Computed properties of AlNb2W3 (P4/mmm)

AlNb2W3 was built from TaNb2W3 (P4/mmm) by replacing Ta by Mo, then replacing Mo by Al.

We optimised the atoms and lattice with plane-wave r2SCAN in our DFT code, keeping the symmetry. For comparison we relaxed it with the hybrid HSE06 (our DFT code), PBEsol (our DFT code) and the machine-learned potential PET-MAD-S 1.6.

Computing times, on virtual CPUs of a shared AMD EPYC server
Method | k-points | One run
r2SCAN (our DFT code) | 11×11×4 | 31 s on 1 CPU
r2SCAN (VASP) | 11×11×4 | not given
PBEsol (our DFT code) | 11×11×4 | 27 s on 1 CPU
TPSS (VASP) | 11×11×4 | not given
SCAN+rVV10 (VASP) | 11×11×4 | not given
HSE06 (our DFT code) | 9×9×3 | 50 s on 2 CPUs
HISS (our DFT code) | 9×9×3 | 50 s on 2 CPUs
PET-MAD-S 1.6 | n/a | under 1 s on 1 CPU
One run is the wall time to compute the 6-atom cell from scratch, at fixed geometry with those k-points, plus any analysis of its bands, orbitals and charges, which differs between methods.

HSE06 tends to make a metal's bands too wide and its moments too large, so a GGA is often nearer to measurement. The density of states is a broadened average over interpolated bands, and can be 20% or more from the value at the Fermi level itself.

The crystal is tetragonal (P4/mmm). Its primitive cell in POSCAR format:
AlNb2W3
1.0
3.3126 0 0
0 3.3126 0
0 0 8.9678
Nb Al W
2 1 3
Direct
0 0 0.3232
0 0 0.6768
0 0 0
0.5 0.5 0.5
0.5 0.5 0.1502
0.5 0.5 0.8498

At 0 K, r2SCAN finds no imaginary vibration at the zone centre. In r2SCAN it is unstable against its elements.

Property | Method and value
Formation energy (eV/atom) | r2SCAN gives 0.042, HSE06 gives 0.045, PBEsol gives 0.050, PET-MAD-S 1.6 gives 0.038
Volume per atom (Å³) | r2SCAN gives 16.40, HSE06 gives 16.32, PBEsol gives 16.11, PET-MAD-S 1.6 gives 16.41
Bulk modulus (GPa) | HSE06 gives 235, PBEsol gives 232, PET-MAD-S 1.6 gives 187
Density of states at E_F (states/eV per atom) | r2SCAN gives 0.68, HSE06 gives 0.53, PBEsol gives 0.72
Shear modulus (GPa) | HSE06 gives 92, PBEsol gives 88, PET-MAD-S 1.6 gives 75
Debye temperature from elasticity (K) | HSE06 gives 351, PBEsol gives 343, PET-MAD-S 1.6 gives 316
Highest phonon at Γ (cm⁻¹) | r2SCAN gives 344, HSE06 gives 346, PBEsol gives 343, PET-MAD-S 1.6 gives 325

It has no band gap in r2SCAN, and the states at the Fermi level are mainly W d and Nb d. It has none in HSE06 or HISS either.